Computed properties of BaSnF4 (Amm2)

BaSnF4 was modelled from CaGeF4 (Amm2) by replacing Ca by Ba, then replacing Ge by Sn.

How was it computed?
We optimised the atoms and lattice with plane-wave r2SCAN in our DFT code, keeping the symmetry. We then ran the hybrid HSE06 (VASP) on the result. For comparison we relaxed it with PBEsol (our DFT code).

Computing times, on virtual CPUs of a shared AMD EPYC server
Method | k-points | One run
r2SCAN (our DFT code) | 5×6×6 | 41 s on 1 CPU
PBEsol (our DFT code) | 5×6×6 | 21 s on 1 CPU
r2SCAN+rVV10 (our DFT code) | 5×6×6 | 20 s on 1 CPU
DD-r2SCANH (VASP) | 3×4×4 | not given
HSE06 (VASP) | 3×4×4 | not given
RPA@r2SCAN (VASP) | n/a | not given
One run is the wall time to compute the 6-atom cell from scratch, at fixed geometry with those k-points, plus any analysis of its bands, orbitals and charges, which differs between methods. One run of DD-r2SCANH (VASP) leaves out the run for its permittivity. Semilocal runs correct the energies, forces and stresses of HSE06 (VASP) for a coarse k-mesh, and a single run's time leaves them out. The RPA's time for a cell covers about twenty starts of its program, on the primitive cell and several k-meshes, which count as one run.

The HSE06 k-mesh is coarse, which can put its gap about 0.05 eV off.

Where are the atoms?
The crystal is orthorhombic, Amm2 (No. 38), with a = 5.754 Å, b = 6.340 Å, c = 6.282 Å. Its sites are F 8f (0.257, 0.289, 0.231); Ba 2a (0, 0, 0.018); Sn 2b (1/2, 0, 0.559). Ba has 8 F at 2.69 to 2.71 Å; Sn has 4 F at 2.21 Å.

What does the calculation predict?
Property | r2SCAN | HSE06 | PBEsol
Band gap (eV) | 3.51 | 4.26 | 3.17
Formation energy (eV/atom) | −3.260 | n/a | −3.058
Volume per atom (Å³) | 19.10 | n/a | 18.61
Mean static permittivity | 9.5 | n/a | 11.1
Bulk modulus (GPa) | n/a | n/a | 43
Harmonic-mean electron mass (m_e) | 0.581 | 0.567 | 0.562

In r2SCAN the gap is indirect; the valence edge is mainly Sn s and F p; the conduction edge is mainly Sn p and Ba s. The hybrid DD-r2SCANH in the program VASP disagrees on the band gap, giving 5.99 eV.

What has been measured?
A sample of this composition has been made, with a cell that fits Fm-3m (Mercadier et al., 2023).

What is known of its stability?
At 0 K, r2SCAN finds no imaginary vibration at the zone centre. The RPA's numerical error is about 5 meV per atom in a crystal with a clear gap and 15 in one without, or at times three times that, so it doesn't resolve smaller differences. In RPA@r2SCAN (VASP), at the r2SCAN geometry, this crystal's formation energy from the elements is −3.174 eV/atom.